Relaxed structures: As2Te3

In As2Te3, one Te atom in 21 (6-fold site) was replaced by Nb or Ir. All runs used one cell of 35 atoms, in which the atoms and the lattice relaxed.

As2Te3 (R-3m), relaxed in r2SCAN+D3(BJ) (VASP) (doubtful: the k-mesh, or the interpolation on it, may be too coarse):
{"group": "R-3m", "cell": {"a": 4.043, "c": 30.139}, "sites": [["As", "6c", 0, 0, 0.3945], ["Te", "3a", 0, 0, 0], ["Te", "6c", 0, 0, 0.2196]]}

As2Te3 (R-3m), relaxed in rev-vdW-DF2 (VASP) (doubtful: the k-mesh, or the interpolation on it, may be too coarse):
{"group": "R-3m", "cell": {"a": 4.081, "c": 29.79}, "sites": [["As", "6c", 0, 0, 0.3956], ["Te", "3a", 0, 0, 0], ["Te", "6c", 0, 0, 0.2173]]}

Nb substituting for Te (6-fold site) in As2Te3 (R-3m), 1 in 21, relaxed in r2SCAN+D3(BJ) (VASP) (doubtful: the k-mesh, or the interpolation on it, may be too coarse):
35
Lattice="-8.2717 -7.1083 -0.1091 -1.9546 10.5308 0.0113 2.0115 5.8647 -9.6977" pbc="T T T"
Te -4.125 2.407 -9.716
Te -2.197 5.952 -9.7
Te -3.893 9.527 -9.698
Nb 0.008 15.375 -9.502
As -6.291 0.38 -8.441
As -6.007 8.459 -8.178
As 0.074 11.365 -7.955
As -0.128 4.792 -7.875
As -2.115 8.097 -7.917
As -4 11.511 -7.863
As -4.204 4.669 -7.551
Te -8.159 7.183 -6.809
Te -4.114 0.05 -6.454
Te 0.159 7.135 -6.394
Te -6.273 3.553 -6.309
Te -1.904 10.592 -6.296
Te -4.071 7.16 -6.238
Te -2.362 3.492 -5.824
Te -3.995 2.63 -3.715
Te -1.952 6.027 -3.713
Te -8.192 2.426 -3.555
Te -6.232 -1.186 -3.475
Te -6.125 6.019 -3.491
Te -4.134 9.665 -3.473
Te 0.192 2.263 -3.183
As -4.004 4.965 -2.314
As -2.151 8.401 -2.31
As -6.422 0.981 -1.964
As -8.125 -2.696 -1.757
As -4.236 -2.446 -1.781
As -8.722 4.087 -1.467
As -1.766 0.576 -1.228
Te -8.276 0.206 -0.175
Te -3.909 7.254 -0.098
Te -1.947 3.403 -0.035

Nb substituting for Te (6-fold site) in As2Te3 (R-3m), 1 in 21, relaxed in rev-vdW-DF2 (VASP) (doubtful: the k-mesh, or the interpolation on it, may be too coarse):
35
Lattice="-8.3028 -7.044 -0.1048 -2.0131 10.4937 0.0896 2.0578 5.7691 -9.4875" pbc="T T T"
Te -4.086 2.361 -9.519
Te -2.17 5.922 -9.466
Te -3.973 9.392 -9.473
Nb 0.018 15.244 -9.145
As -6.249 0.324 -8.199
As -6.046 8.278 -7.751
As -0.225 4.835 -7.748
As 0.135 11.393 -7.689
As -4.161 4.481 -7.556
As -4.098 11.556 -7.619
As -2.113 8.105 -7.536
Te -8.246 7.113 -6.457
Te -4.172 0.063 -6.229
Te -6.217 3.419 -6.102
Te 0.154 7.085 -6.102
Te -1.941 10.557 -6.03
Te -2.231 3.391 -5.859
Te -4.014 7.039 -5.81
Te -2.009 5.867 -3.697
Te -6.259 -1.142 -3.526
Te -4.04 2.394 -3.508
Te -8.243 2.487 -3.498
Te -6.203 5.95 -3.446
Te -4.186 9.629 -3.43
Te 0.088 2.238 -3.143
As -4.124 4.774 -2.142
As -2.174 8.346 -2.145
As -6.353 1.125 -2.021
As -4.183 -2.322 -1.879
As -8.337 -2.554 -1.8
As -1.626 0.64 -1.251
As -8.707 4.074 -1.25
Te -8.351 0.224 -0.111
Te -2.029 3.458 -0.017
Te -3.97 7.235 -0.028

Ir substituting for Te (6-fold site) in As2Te3 (R-3m), 1 in 21, relaxed in r2SCAN+D3(BJ) (VASP) (doubtful: the k-mesh, or the interpolation on it, may be too coarse):
{"group": "R-3", "cell": {"a": 10.622, "c": 28.686}, "sites": [["As", "6c", 0, 0, 0.4087], ["As", "18f", 0.0441, 0.2442, 0.2639], ["As", "18f", 0.0514, 0.2117, 0.0494], ["Ir", "3a", 0, 0, 0], ["Te", "6c", 0, 0, 0.2109], ["Te", "18f", 0.0453, 0.2346, 0.6642], ["Te", "18f", 0.0469, 0.2319, 0.8824], ["Te", "18f", 0.0515, 0.2418, 0.4599]]}

Ir substituting for Te (6-fold site) in As2Te3 (R-3m), 1 in 21, relaxed in rev-vdW-DF2 (VASP) (doubtful: the k-mesh, or the interpolation on it, may be too coarse):
{"group": "R-3", "cell": {"a": 10.702, "c": 28.653}, "sites": [["As", "6c", 0, 0, 0.4075], ["As", "18f", 0.0457, 0.8019, 0.2645], ["As", "18f", 0.0472, 0.8374, 0.0507], ["Ir", "3a", 0, 0, 0], ["Te", "6c", 0, 0, 0.2102], ["Te", "18f", 0.0446, 0.8114, 0.6649], ["Te", "18f", 0.0464, 0.8058, 0.4595], ["Te", "18f", 0.0474, 0.8153, 0.881]]}
